Ta3NbHf2C6 (P3m1)

This crystal was derived from Ta3NbTi2C6 (P3m1; itself made from TaC by substitution) by replacing Ti by Hf.

How was it computed?
We optimised the atoms and lattice with plane-wave r2SCAN in our DFT code, keeping the symmetry. For comparison we relaxed it with the hybrid HSE06 (our DFT code).

Computing times, on virtual CPUs of a shared AMD EPYC server
Method | k-points | One run
r2SCAN (our DFT code) | 11×11×2 | 47 s on 1 CPU
OFR2 (VASP) | 11×11×2 | not given
TPSS (VASP) | 11×11×2 | not given
HSE06 (our DFT code) | 10×10×2 | 68 s on 4 CPUs
HISS (our DFT code) | 10×10×2 | 65 s on 4 CPUs
PBEsol+DMFT (w2dynamics) | 14×14×2 | not given
One run is the wall time to compute the 12-atom cell from scratch, at fixed geometry with those k-points, plus any analysis of its bands, orbitals and charges, which differs between methods. DMFT's k-points and times are for primitive cells, which can have fewer atoms, and one run covers its bands and all the iterations of its loop.

The formation energy's elemental references include diamond-cubic C. The resistivity is only the part that phonons cause in a perfect, ordered crystal, by the Boltzmann equation with harmonic phonons and no thermal expansion. In tests, half of 74 compounds measured 1.1 to 2 times r2SCAN's value, or 1.2 to 2.1 times PBEsol's, in part from their defects. A quarter measured more, carbides often several times as much, and a few about a third less than was computed. Spin-orbit coupling is left out, and can matter with Hf or Ta: in tests with Ta, W, Re, Ir and Pt, leaving it out put the resistivity 4 to 36% low. The mean over directions is the inverse of the mean conductivity, and is near a polycrystal's value. HSE06 tends to make a metal's bands too wide and its moments too large, so a GGA is often nearer to measurement.

Where are the atoms?
data_Ta3NbHf2C6
_symmetry_space_group_name_H-M 'P3m1'
_symmetry_Int_Tables_number 156
_cell_length_a 3.192
_cell_length_b 3.192
_cell_length_c 15.694
_cell_angle_alpha 90
_cell_angle_beta 90
_cell_angle_gamma 120
loop_
_atom_site_label
_atom_site_fract_x
_atom_site_fract_y
_atom_site_fract_z
C1 0.6667 0.3333 0.08
C2 0 0 0.2454
C3 0.3333 0.6667 0.4192
C4 0.6667 0.3333 0.5813
C5 0 0 0.7559
C6 0.3333 0.6667 0.9182
Hf1 0.6667 0.3333 0.3317
Hf2 0.3333 0.6667 0.6683
Nb1 0.3333 0.6667 0.1631
Ta1 0 0 0.0002
Ta2 0 0 0.5003
Ta3 0.6667 0.3333 0.8365

What does the calculation predict?
Property | Method and value
Formation energy (eV/atom) | r2SCAN gives −0.892, HSE06 gives −0.870
Volume per atom (Å³) | r2SCAN gives 11.54, HSE06 gives 11.45
Resistivity from phonons at 300 K (mean over directions), in μΩ cm | r2SCAN gives 26.9

It has no band gap in r2SCAN, and the states at the Fermi level are mainly Ta d and C p. It has none in HSE06 or HISS either. Dynamical mean-field theory (PBEsol+DMFT in w2dynamics; U = 3 eV and J = 0.48 eV on Nb d) describes the paramagnet at 600 K. Such results depend on U and J. The paramagnet is a Fermi liquid. It has a mass enhancement of 1.0 and no large unscreened d moment.

What is known of its stability?
At 0 K, r2SCAN finds no imaginary vibration in a supercell of 600 atoms.